Relaxed structures: BeZr

In BeZr, every Zr atom was replaced by Hf or Ta. Each began in the structure of BeZr, and the atoms and the lattice relaxed within its symmetry.

BeZr (Cmcm), relaxed in PBEsol (our DFT code):
{"group": "Cmcm", "cell": {"a": 3.239, "b": 10.174, "c": 3.78}, "sites": [["Be", "4c", 0, 0.441, 0.75], ["Zr", "4c", 0, 0.1538, 0.75]]}

BeZr (Cmcm), relaxed in SCAN (VASP):
{"group": "Cmcm", "cell": {"a": 3.33, "b": 10.263, "c": 3.758}, "sites": [["Be", "4c", 0, 0.4419, 0.75], ["Zr", "4c", 0, 0.1513, 0.75]]}

BeHf (Cmcm), relaxed in r2SCAN (our DFT code):
{"group": "Cmcm", "cell": {"a": 3.34, "b": 9.976, "c": 3.737}, "sites": [["Be", "4c", 0, 0.4376, 0.75], ["Hf", "4c", 0, 0.1503, 0.75]]}

BeHf (Cmcm), relaxed in PBEsol (our DFT code):
{"group": "Cmcm", "cell": {"a": 3.272, "b": 9.934, "c": 3.727}, "sites": [["Be", "4c", 0, 0.4388, 0.75], ["Hf", "4c", 0, 0.1527, 0.75]]}

BeHf (Cmcm), relaxed in SCAN (VASP):
{"group": "Cmcm", "cell": {"a": 3.263, "b": 9.959, "c": 3.732}, "sites": [["Be", "4c", 0, 0.4391, 0.75], ["Hf", "4c", 0, 0.1531, 0.75]]}

BeTa (Cmcm), relaxed in r2SCAN (our DFT code):
{"group": "Cmcm", "cell": {"a": 3.396, "b": 9.154, "c": 3.357}, "sites": [["Be", "4c", 0, 0.4333, 0.25], ["Ta", "4c", 0, 0.1492, 0.25]]}

BeTa (Cmcm), relaxed in PBEsol (our DFT code):
{"group": "Cmcm", "cell": {"a": 3.344, "b": 9.086, "c": 3.378}, "sites": [["Be", "4c", 0, 0.4336, 0.75], ["Ta", "4c", 0, 0.1504, 0.75]]}

BeTa (Cmcm), relaxed in SCAN (VASP):
{"group": "Cmcm", "cell": {"a": 3.267, "b": 9.122, "c": 3.44}, "sites": [["Be", "4c", 0, 0.4336, 0.75], ["Ta", "4c", 0, 0.1528, 0.75]]}

BeTa (Cmcm), held on the lattice of BeZr, relaxed in r2SCAN (our DFT code):
{"group": "Cmcm", "cell": {"a": 3.354, "b": 10.235, "c": 3.778}, "sites": [["Be", "4c", 0, 0.4359, 0.75], ["Ta", "4c", 0, 0.1613, 0.75]]}

BeTa (Cmcm), held on the lattice of BeZr, relaxed in PBEsol (our DFT code):
{"group": "Cmcm", "cell": {"a": 3.239, "b": 10.174, "c": 3.781}, "sites": [["Be", "4c", 0, 0.4372, 0.75], ["Ta", "4c", 0, 0.162, 0.75]]}

BeTa (Cmcm), held on the lattice of BeZr, relaxed in SCAN (VASP):
{"group": "Cmcm", "cell": {"a": 3.33, "b": 10.267, "c": 3.756}, "sites": [["Be", "4c", 0, 0.4363, 0.75], ["Ta", "4c", 0, 0.1664, 0.75]]}
